Monoclinic Co2AgPd from first principles

Co2AgPd was derived from Co2NiCu (P21/m; itself made from Cu by substitution) by replacing Cu by Pd, then replacing Ni by Ag.

The geometry is from PBEsol (420 eV cutoff) under symmetry constraints. Single-point runs followed with the hybrid HSE06. Values from the machine-learned potential PET-OMat-S follow a separate relaxation.

Computing times, on virtual CPUs of a shared AMD EPYC server
Method | k-points | One run
PBEsol | 8×13×4 | 2.2 min on 1 CPU
HSE06 | 7×11×3 | 1.7 min on 8 CPUs
PET-OMat-S | n/a | under 1 s on 1 CPU
PBEsol+DMFT (w2dynamics) | 14×8×4 | not given
One run is the wall time to compute the 8-atom cell from scratch, at fixed geometry with those k-points, plus any analysis of its bands, orbitals and charges, which differs between methods. DMFT's k-points and times are for primitive cells, which can have fewer atoms, and one run covers its bands and all the iterations of its loop.

HSE06 tends to make a metal's bands too wide and its moments too large, so a GGA is often nearer to measurement. The density of states is a broadened average over interpolated bands, and can be 20% or more from the value at the Fermi level itself. Bulk Co2AgPd was computed with parallel spins. At its relaxed geometry under PBEsol, the lower of two antiparallel starts ends within 15 meV per magnetic atom, so the true order is left open.

The crystal is monoclinic (P21/m). Its primitive cell in extended XYZ format, in Å:
8
Lattice="4.5915 0 -0.0717 0 2.6684 0 -1.6392 0 8.6443" pbc="T T T"
Co 1.093 0.667 6.216
Co 0.467 2.001 4.333
Co 2.485 0.667 4.24
Co 1.859 2.001 2.357
Ag 1.792 2.001 8.508
Ag 1.16 0.667 0.064
Pd 4.134 0.667 2.254
Pd -1.182 2.001 6.319

Formation energy (eV/atom): PBEsol gives 0.151, PET-OMat-S gives 0.131
Spin moment per atom (μB): PBEsol gives 0.93, HSE06 gives 1.11
Volume per atom (Å³): PBEsol gives 13.20, PET-OMat-S gives 13.91
Bulk modulus (GPa): PET-OMat-S gives 138
Density of states at E_F (states/eV per atom): PBEsol gives 0.81, HSE06 gives 0.28

It has no band gap in PBEsol, and the states at the Fermi level are mainly Co d. It has none in HSE06 either. r2SCAN in a DFT program has no result, as it relaxes the crystal to another structure. Dynamical mean-field theory (PBEsol+DMFT in w2dynamics; U = 7.3 eV and J = 0.88 eV on Co d; U = 5.1 eV and J = 0.7 eV on Pd d) describes the paramagnet at 600 K. Such results depend on U and J. The paramagnet is a metal whose quasiparticles are damped, so its mass enhancement is rough. It has a mass enhancement of 3.5 and unscreened d moments of up to 1.4 μB.

At 0 K, PBEsol finds no imaginary vibration at the zone centre. In PBEsol it is unstable against its elements.